Relaxed structures from a DFT study of W on Si's site in SiC (F-43m)

They can include metastable forms, forms that only their symmetry keeps from distorting, and reference structures, such as a clean host or a free molecule. Many lattices were held, and may come from another functional.

A supercell with the defect (32 C, 31 Si and 1 W atoms, charge +2), relaxed in r2SCAN:
64
Lattice="0 8.7081 0 -8.7081 0 0 0 0 8.7081" pbc="T T T"
Si -4.354 0 0
W 0 0 0
Si -2.214 2.214 0.028
Si -4.354 4.354 0
Si 0 4.354 0
Si -6.494 6.494 0.028
C -7.579 1.13 1.13
C -3.271 1.09 1.091
C -5.438 3.271 1.092
C -1.09 3.271 1.091
C -7.618 5.437 1.091
C -3.27 5.438 1.092
C -5.437 7.618 1.091
C -1.129 7.579 1.129
Si -2.214 0.028 2.214
Si -4.355 2.184 2.184
Si -0.027 2.214 2.214
Si -6.524 4.353 2.184
Si -2.184 4.356 2.184
Si -8.681 6.494 2.214
Si -4.353 6.525 2.184
Si -6.494 8.681 2.214
C -5.438 1.092 3.271
C -1.09 1.09 3.271
C -7.616 3.271 3.271
C -3.267 3.267 3.267
C -5.441 5.442 3.267
C -1.092 5.438 3.271
C -7.618 7.618 3.271
C -3.27 7.616 3.271
Si -4.354 0 4.354
Si 0 0 4.354
Si -6.524 2.184 4.353
Si -2.184 2.184 4.356
Si -4.354 4.354 4.354
Si 0 4.354 4.354
Si -6.524 6.525 4.356
Si -2.184 6.525 4.353
C -7.618 1.09 5.437
C -3.27 1.092 5.438
C -5.441 3.267 5.442
C -1.092 3.271 5.438
C -7.616 5.438 5.438
C -3.267 5.441 5.442
C -5.438 7.616 5.438
C -1.09 7.618 5.437
Si -6.494 0.028 6.494
Si -8.681 2.214 6.494
Si -4.353 2.184 6.525
Si -6.524 4.356 6.525
Si -2.184 4.353 6.525
Si -4.355 6.525 6.525
Si -0.027 6.494 6.494
Si -2.214 8.681 6.494
C -5.437 1.09 7.618
C -1.129 1.129 7.579
C -7.618 3.271 7.618
C -3.27 3.271 7.616
C -5.438 5.438 7.616
C -1.09 5.437 7.618
C -7.579 7.579 7.579
C -3.271 7.618 7.618
Si -6.494 2.214 8.681
Si -2.214 6.494 8.681

A supercell with the defect (108 C, 107 Si and 1 W atoms, charge +2), relaxed in r2SCAN:
216
Lattice="0 13.0622 0 -13.0622 0 0 0 0 13.0622" pbc="T T T"
Si -8.695 0 0
Si -4.367 0 0
Si -6.531 2.18 0
Si -2.22 2.219 0.029
Si -4.364 4.364 0.004
Si 0 4.367 0
Si -10.882 6.531 0
Si -6.531 6.531 0
Si -2.18 6.531 0
Si -8.698 8.698 0.004
Si 0 8.695 0
Si -10.843 10.842 0.029
Si -6.531 10.882 0
C -11.933 1.13 1.133
C -7.619 1.089 1.089
C -3.273 1.091 1.091
C -9.79 3.273 1.092
C -5.445 3.268 1.089
C -1.091 3.272 1.091
C -11.973 5.443 1.089
C -7.618 5.444 1.09
C -3.268 5.445 1.089
C -9.795 7.617 1.089
C -5.444 7.618 1.09
C -1.089 7.619 1.089
C -11.971 9.789 1.091
C -7.617 9.794 1.089
C -3.272 9.79 1.092
C -1.127 11.935 1.127
C -9.79 11.971 1.091
C -5.443 11.973 1.089
Si -6.531 0 2.18
Si -2.219 0.029 2.219
Si -8.698 2.18 2.18
Si -4.368 2.187 2.187
Si -0.029 2.219 2.22
Si -10.882 4.364 2.18
Si -6.532 4.358 2.18
Si -2.187 4.368 2.187
Si -8.704 6.53 2.18
Si -4.357 6.532 2.18
Si 0 6.531 2.18
Si -10.875 8.694 2.187
Si -6.53 8.705 2.18
Si -2.18 8.699 2.18
Si -13.033 10.843 2.219
Si -8.694 10.875 2.187
Si -4.364 10.883 2.18
Si -10.843 13.034 2.22
C -9.789 1.092 3.273
C -5.445 1.089 3.268
C -1.091 1.091 3.273
C -11.97 3.273 3.273
C -7.62 3.267 3.267
C -3.268 3.267 3.268
C -9.796 5.443 3.267
C -5.443 5.443 3.267
C -1.089 5.445 3.268
C -11.974 7.617 3.268
C -7.619 7.619 3.267
C -3.267 7.619 3.267
C -9.795 9.794 3.268
C -5.443 9.795 3.267
C -1.092 9.79 3.272
C -11.971 11.971 3.273
C -7.617 11.973 3.268
C -3.272 11.97 3.272
Si -4.364 0.004 4.364
Si 0 0 4.367
Si -10.882 2.18 4.364
Si -6.532 2.18 4.358
Si -2.187 2.187 4.368
Si -8.706 4.356 4.356
Si -4.358 4.358 4.358
Si -0.004 4.364 4.364
Si -10.882 6.53 4.358
Si -6.531 6.531 4.356
Si -2.18 6.532 4.357
Si -13.058 8.699 4.364
Si -8.704 8.704 4.358
Si -4.356 8.706 4.356
Si -10.875 10.875 4.368
Si -6.53 10.882 4.357
Si -2.18 10.883 4.364
Si -8.698 13.058 4.364
C -11.973 1.089 5.443
C -7.618 1.09 5.444
C -3.268 1.089 5.445
C -9.796 3.267 5.443
C -5.443 3.267 5.443
C -1.089 3.268 5.445
C -11.972 5.444 5.444
C -7.62 5.443 5.443
C -3.267 5.443 5.443
C -9.796 7.619 5.443
C -5.443 7.619 5.443
C -1.09 7.618 5.444
C -11.974 9.794 5.445
C -7.619 9.796 5.443
C -3.267 9.795 5.443
C -9.795 11.973 5.445
C -5.444 11.972 5.444
C -1.089 11.973 5.443
Si -10.882 0 6.531
Si -6.531 0 6.531
Si -2.18 0 6.531
Si -8.704 2.18 6.53
Si -4.358 2.18 6.532
Si 0 2.18 6.531
Si -10.882 4.358 6.53
Si -6.531 4.356 6.531
Si -2.18 4.358 6.532
Si -8.706 6.531 6.531
Si -4.356 6.531 6.531
Si 0 6.531 6.531
Si -10.882 8.705 6.532
Si -6.531 8.706 6.531
Si -2.18 8.705 6.53
Si -8.704 10.882 6.532
Si -4.357 10.882 6.53
Si 0 10.882 6.531
C -9.795 1.089 7.617
C -5.444 1.09 7.618
C -1.089 1.089 7.619
C -11.973 3.268 7.617
C -7.619 3.267 7.619
C -3.267 3.267 7.62
C -9.796 5.443 7.619
C -5.443 5.443 7.62
C -1.09 5.444 7.618
C -11.972 7.618 7.618
C -7.62 7.619 7.62
C -3.267 7.619 7.619
C -9.796 9.795 7.62
C -5.443 9.796 7.619
C -1.089 9.794 7.617
C -11.973 11.973 7.619
C -7.618 11.972 7.618
C -3.268 11.973 7.617
Si -8.698 0.004 8.698
Si 0 0 8.695
Si -10.875 2.187 8.694
Si -6.53 2.18 8.704
Si -2.18 2.18 8.698
Si -13.058 4.364 8.698
Si -8.704 4.358 8.704
Si -4.356 4.356 8.706
Si -10.882 6.532 8.704
Si -6.531 6.531 8.706
Si -2.18 6.53 8.704
Si -8.706 8.706 8.706
Si -4.358 8.704 8.704
Si -0.004 8.698 8.698
Si -10.882 10.882 8.698
Si -6.532 10.882 8.704
Si -2.187 10.875 8.694
Si -4.364 13.058 8.698
C -11.971 1.091 9.79
C -7.617 1.089 9.795
C -3.273 1.092 9.789
C -9.795 3.268 9.795
C -5.443 3.267 9.796
C -1.092 3.273 9.79
C -11.973 5.445 9.795
C -7.619 5.443 9.796
C -3.267 5.443 9.796
C -9.796 7.619 9.796
C -5.443 7.619 9.796
C -1.089 7.617 9.795
C -11.97 9.789 9.789
C -7.62 9.795 9.796
C -3.268 9.794 9.795
C -9.79 11.97 9.79
C -5.445 11.973 9.795
C -1.091 11.971 9.79
Si -10.842 0.028 10.842
Si -13.034 2.22 10.843
Si -0.029 10.842 10.843
Si -2.22 13.034 10.843
Si -6.531 0 10.882
Si -8.694 2.187 10.875
Si -4.364 2.18 10.882
Si -10.875 4.368 10.875
Si -6.53 4.358 10.882
Si -2.18 4.364 10.882
Si -8.704 6.532 10.882
Si -4.358 6.53 10.882
Si 0 6.531 10.882
Si -10.882 8.698 10.882
Si -6.532 8.705 10.882
Si -2.187 8.694 10.875
Si -8.698 10.882 10.882
Si -4.368 10.875 10.875
C -1.133 1.13 11.933
C -11.933 11.929 11.933
C -9.79 1.091 11.971
C -5.443 1.089 11.973
C -11.971 3.272 11.971
C -7.617 3.268 11.973
C -3.273 3.273 11.97
C -9.795 5.445 11.973
C -5.444 5.444 11.972
C -1.089 5.443 11.973
C -11.973 7.619 11.973
C -7.618 7.618 11.972
C -3.268 7.617 11.974
C -9.789 9.789 11.97
C -5.445 9.794 11.974
C -1.091 9.789 11.971
C -7.619 11.973 11.973
C -3.273 11.971 11.971
Si -10.842 2.22 13.034
Si -2.219 10.843 13.033
W -13.06 0.003 13.06
Si -8.698 4.364 13.058
Si -4.364 8.699 13.058

A supercell with the defect (32 C, 31 Si and 1 W atoms, charge +2), relaxed in HSE06 with r2SCAN's correction to the forces for the k-mesh:
64
Lattice="0 8.6873 0 -8.6873 0 0 0 0 8.6873" pbc="T T T"
W 0.001 0.001 -0.001
Si -2.208 2.21 0.028
Si -4.343 4.345 -0.001
Si -6.477 6.479 0.028
C -7.564 1.123 1.125
C -3.264 1.087 1.089
C -5.426 3.261 1.09
C -1.089 3.263 1.089
C -7.601 5.423 1.089
C -3.263 5.424 1.09
C -5.425 7.599 1.089
C -1.126 7.561 1.126
Si -2.208 0.029 2.208
Si -4.344 2.179 2.178
Si -0.028 2.21 2.208
Si -6.508 4.343 2.178
Si -2.178 4.346 2.178
Si -8.659 6.479 2.208
Si -4.341 6.51 2.178
Si -6.477 8.66 2.208
C -5.426 1.089 3.263
C -1.089 1.087 3.264
C -7.599 3.261 3.263
C -3.26 3.258 3.26
C -5.429 5.428 3.26
C -1.09 5.424 3.263
C -7.601 7.599 3.264
C -3.263 7.597 3.263
Si -8.686 0.001 4.343
Si -4.343 0.001 4.343
Si -6.508 2.179 4.341
Si -2.178 2.179 4.344
Si -4.343 4.345 4.343
Si 0.001 4.345 4.343
Si -6.508 6.51 4.344
Si -2.178 6.51 4.341
C -7.6 1.087 5.425
C -3.263 1.089 5.426
C -5.429 3.258 5.429
C -1.09 3.261 5.426
C -7.599 5.424 5.426
C -3.26 5.428 5.429
C -5.426 7.597 5.426
C -1.089 7.599 5.425
Si -6.477 0.029 6.477
Si -8.658 2.21 6.477
Si -4.341 2.179 6.508
Si -6.508 4.346 6.508
Si -2.178 4.343 6.508
Si -4.344 6.51 6.508
Si -0.028 6.479 6.477
Si -2.208 8.66 6.477
C -5.425 1.087 7.6
C -1.125 1.123 7.564
C -7.6 3.262 7.6
C -3.263 3.261 7.599
C -5.426 5.424 7.599
C -1.089 5.423 7.6
C -7.564 7.562 7.564
C -3.264 7.599 7.6
Si -4.343 0.001 8.686
Si -6.477 2.21 8.658
Si -8.686 4.345 8.686
Si -2.208 6.479 8.658

A supercell with the defect (32 C, 31 Si and 1 W atoms, charge +2), relaxed in PBEsol with r2SCAN's correction to the forces for the k-mesh:
64
Lattice="0 8.7165 0 -8.7165 0 0 0 0 8.7165" pbc="T T T"
Si -2.215 2.216 0.028
Si -6.5 6.502 0.028
C -7.587 1.129 1.132
C -3.276 1.09 1.092
C -5.444 3.272 1.095
C -1.092 3.274 1.092
C -7.626 5.441 1.092
C -3.274 5.442 1.095
C -5.443 7.624 1.092
C -1.13 7.586 1.13
Si -2.214 0.029 2.214
Si -4.359 2.187 2.185
Si -0.028 2.216 2.215
Si -6.53 4.358 2.185
Si -2.185 4.36 2.185
Si -8.687 6.502 2.214
Si -4.356 6.532 2.185
Si -6.5 8.689 2.215
C -5.444 1.092 3.275
C -1.092 1.09 3.276
C -7.624 3.273 3.275
C -3.271 3.269 3.271
C -5.448 5.446 3.271
C -1.095 5.442 3.274
C -7.626 7.624 3.276
C -3.274 7.622 3.274
Si -8.716 0.001 4.357
Si -4.357 0.001 4.357
Si -6.53 2.187 4.356
Si -2.185 2.187 4.359
Si -8.715 4.359 4.357
Si -4.357 4.359 4.357
Si -6.53 6.532 4.359
Si -2.185 6.532 4.356
C -7.626 1.09 5.443
C -3.275 1.092 5.444
C -5.447 3.269 5.447
C -1.095 3.272 5.444
C -7.624 5.442 5.444
C -3.271 5.446 5.448
C -5.444 7.622 5.444
C -1.092 7.624 5.443
Si -6.5 0.029 6.5
Si -8.687 2.216 6.5
Si -4.356 2.187 6.53
Si -6.53 4.361 6.53
Si -2.185 4.358 6.53
Si -4.359 6.532 6.53
Si -0.028 6.502 6.5
Si -2.215 8.689 6.5
C -5.443 1.09 7.626
C -1.132 1.129 7.587
C -7.626 3.274 7.626
C -3.274 3.273 7.624
C -5.444 5.442 7.624
C -1.092 5.441 7.626
C -7.587 7.584 7.587
C -3.276 7.624 7.626
W -8.715 0.002 8.715
Si -4.357 0.001 8.716
Si -6.5 2.217 8.687
Si -8.716 4.359 8.716
Si -4.357 4.359 8.715
Si -2.214 6.502 8.687
